Computed properties of Ga5In3N8 (P3m1)

Ga5In3N8 was derived from Ga5Al3N8 (P3m1; itself made from GaN by substitution) by replacing Al by In.

Method
Structure relaxed by r2SCAN in our DFT code. Also run on that structure: the hybrid HSE06@PBE (GPAW). Relaxed separately: PBE (our DFT code).

Computing times, on virtual CPUs of a shared Intel Xeon (Granite Rapids) server
Method | k-points | One run
r2SCAN (our DFT code) | 9×9×1 | 1.9 min on 1 CPU
r2SCAN (VASP) | 9×9×1 | not given
PBE (our DFT code) | 9×9×1 | 66 s on 1 CPU
r2SCAN+SOC (our DFT code) | 9×9×1 | 2.3 min on 4 CPUs
HSE06@PBE (GPAW) | 5×5×1 | not given
One run is the wall time to compute the 16-atom cell from scratch, at fixed geometry with those k-points, plus any analysis of its bands, orbitals and charges, which differs between methods.

Structure
Trigonal, P3m1 (No. 156), with a = 3.312 Å, c = 21.743 Å
N 1b (1/3, 2/3, 0.2227), 1c (2/3, 1/3, 0.1055), 1b (1/3, 2/3, 0.4560), 1c (2/3, 1/3, 0.3399), 1b (1/3, 2/3, 0.7112), 1c (2/3, 1/3, 0.5952), 1b (1/3, 2/3, 0.9664), 1c (2/3, 1/3, 0.8503)
In 1c (2/3, 1/3, 0.4951), 1c (2/3, 1/3, 0.7502), 1c (2/3, 1/3, 0.0054)
Ga 1b (1/3, 2/3, 0.1332), 1c (2/3, 1/3, 0.2505), 1b (1/3, 2/3, 0.3676), 1b (1/3, 2/3, 0.6228), 1b (1/3, 2/3, 0.8779)

Properties
Band gap (eV): r2SCAN gives 0.74, HSE06@PBE gives 1.46, PBE gives 0.31
Formation energy (eV/atom): r2SCAN gives −0.366, PBE gives −0.161
Volume per atom (Å³): r2SCAN gives 12.91, PBE gives 13.33
Bulk modulus (GPa): PBE gives 146

In r2SCAN the gap is direct; the valence edge is mainly N p; the conduction edge is mainly N s and Ga s.

Stability
At 0 K, PBE finds no imaginary vibration at the zone centre.